Relaxed structures: NbTi2Al6

In NbTi2Al6, every Nb atom was replaced by Mo or Ta. Each began in the structure of NbTi2Al6, and the atoms and the lattice relaxed within its symmetry.

NbTi2Al6 (C222), unstable to distortion according to a learned potential, relaxed in SCAN (VASP):
{"group": "C222", "cell": {"a": 4.941, "b": 8.635, "c": 6.997}, "sites": [["Al", "4h", 0, 0.1735, 0.5], ["Al", "8l", 0.2338, 0.4106, 0.8312], ["Nb", "2c", 0, 0.5, 0.5], ["Ti", "4k", 0.25, 0.25, 0.1612]]}

MoTi2Al6 (C222), unstable to distortion according to a learned potential, relaxed in PBEsol (VASP):
{"group": "C222", "cell": {"a": 4.936, "b": 8.457, "c": 6.884}, "sites": [["Al", "4h", 0, 0.1726, 0.5], ["Al", "8l", 0.233, 0.4125, 0.8246], ["Mo", "2c", 0, 0.5, 0.5], ["Ti", "4k", 0.25, 0.25, 0.1588]]}

MoTi2Al6 (C222), unstable to distortion according to a learned potential, relaxed in SCAN (VASP):
{"group": "C222", "cell": {"a": 4.948, "b": 8.44, "c": 6.895}, "sites": [["Al", "4h", 0, 0.1718, 0.5], ["Al", "8l", 0.2338, 0.4122, 0.8229], ["Mo", "2c", 0, 0.5, 0.5], ["Ti", "4k", 0.25, 0.25, 0.1587]]}

TaTi2Al6 (C222), unstable to distortion according to a learned potential, relaxed in PBEsol (VASP):
{"group": "C222", "cell": {"a": 4.99, "b": 8.539, "c": 6.962}, "sites": [["Al", "4h", 0, 0.172, 0.5], ["Al", "8l", 0.2312, 0.4098, 0.8342], ["Ta", "2c", 0, 0.5, 0.5], ["Ti", "4k", 0.25, 0.25, 0.1696]]}

TaTi2Al6 (C222), unstable to distortion according to a learned potential, relaxed in SCAN (VASP):
{"group": "C222", "cell": {"a": 5.028, "b": 8.442, "c": 6.975}, "sites": [["Al", "4h", 0, 0.1705, 0.5], ["Al", "8l", 0.2327, 0.4098, 0.8338], ["Ta", "2c", 0, 0.5, 0.5], ["Ti", "4k", 0.25, 0.25, 0.1727]]}
